Relaxed structures: InAs

In InAs, a fraction x of the In atoms was replaced by Al. Every composition used one cell of 8 atoms with 4 of these sites, and the atoms and the lattice relaxed.

AlIn3As4 (P-43m), relaxed in PBEsol (VASP):
{"group": "P-43m", "cell": {"a": 5.982}, "sites": [["Al", "1a", 0, 0, 0], ["As", "4e", 0.2396, 0.2396, 0.7604], ["In", "3c", 0, 0.5, 0.5]]}
